Relaxed structures: ScAlN2

In ScAlN2, every Al atom was replaced by Ga or In. Each began in the structure of ScAlN2, and the atoms and the lattice relaxed within its symmetry.

ScAlN2 (P-4m2), relaxed in PBEsol (Quantum ESPRESSO):
{"group": "P-4m2", "cell": {"a": 3.252, "c": 4.644}, "sites": [["Al", "1c", 0.5, 0.5, 0.5], ["N", "2g", 0, 0.5, 0.2749], ["Sc", "1a", 0, 0, 0]]}

ScGaN2 (P-4m2), relaxed in PBEsol (Quantum ESPRESSO):
{"group": "P-4m2", "cell": {"a": 3.309, "c": 4.671}, "sites": [["Ga", "1c", 0.5, 0.5, 0.5], ["N", "2g", 0, 0.5, 0.2656], ["Sc", "1a", 0, 0, 0]]}

ScInN2 (P-4m2), relaxed in PBEsol (Quantum ESPRESSO):
{"group": "P-4m2", "cell": {"a": 3.494, "c": 4.835}, "sites": [["In", "1c", 0.5, 0.5, 0.5], ["N", "2g", 0, 0.5, 0.2367], ["Sc", "1a", 0, 0, 0]]}

ScGaN2 (P-4m2), held on the lattice of ScAlN2, relaxed in PBEsol (Quantum ESPRESSO):
{"group": "P-4m2", "cell": {"a": 3.252, "c": 4.644}, "sites": [["Ga", "1c", 0.5, 0.5, 0.5], ["N", "2g", 0, 0.5, 0.2664], ["Sc", "1a", 0, 0, 0]]}

ScGaN2 (P-4m2), held on the lattice of ScAlN2, relaxed in PBE (VASP):
{"group": "P-4m2", "cell": {"a": 3.279, "c": 4.684}, "sites": [["Ga", "1c", 0.5, 0.5, 0.5], ["N", "2g", 0, 0.5, 0.2662], ["Sc", "1a", 0, 0, 0]]}
